Computed properties of WAu7 (Im-3m)

This crystal was built from W (Im-3m) by replacing 87.5% of the W by Au in an ordered pattern.

Structure relaxed by PBE in a DFT program. Relaxed separately: the machine-learned potential PET-OMat-S and r2SCAN.

Computing times, on virtual CPUs of a shared Intel Xeon (Granite Rapids) server
Method | k-points | One run
PBE | 9×9×9 | 52 s on 1 CPU
r2SCAN | 9×9×9 | 30 s on 1 CPU
PET-OMat-S | n/a | under 1 s on 1 CPU
One run is the wall time to compute the 8-atom cell from scratch, at fixed geometry with those k-points, plus any analysis of its bands, orbitals and charges, which differs between methods.

A machine-learned potential finds that this structure, once disturbed, distorts and gains at least 64 meV per atom. The density of states is a broadened average over interpolated bands, and can be 20% or more from the value at the Fermi level itself. The orbitals' densities at the program's own Fermi level add up to more than the PBE density of states. Two such values in three are over 10% too low, and some by half.

Property | PBE | PET-OMat-S | r2SCAN
Formation energy (eV/atom) | 0.398 | 0.363 | 0.435
Volume per atom (Å³) | 17.67 | 17.81 | 17.29
Density of states within 0.4 eV of E_F (states/eV per atom) | 1.02 | n/a | 0.93

It has no band gap in PBE, and the states at the Fermi level are mainly W d and Au d.

At 0 K, PBE finds it unstable, with imaginary vibration at the zone centre (down to 46i cm⁻¹). In PBE it is unstable against its elements.

The crystal is cubic, Im-3m (No. 229), with a = 6.563 Å. Its sites are Au 8c (1/4, 1/4, 1/4), 6b (0, 0, 1/2); W 2a (0, 0, 0).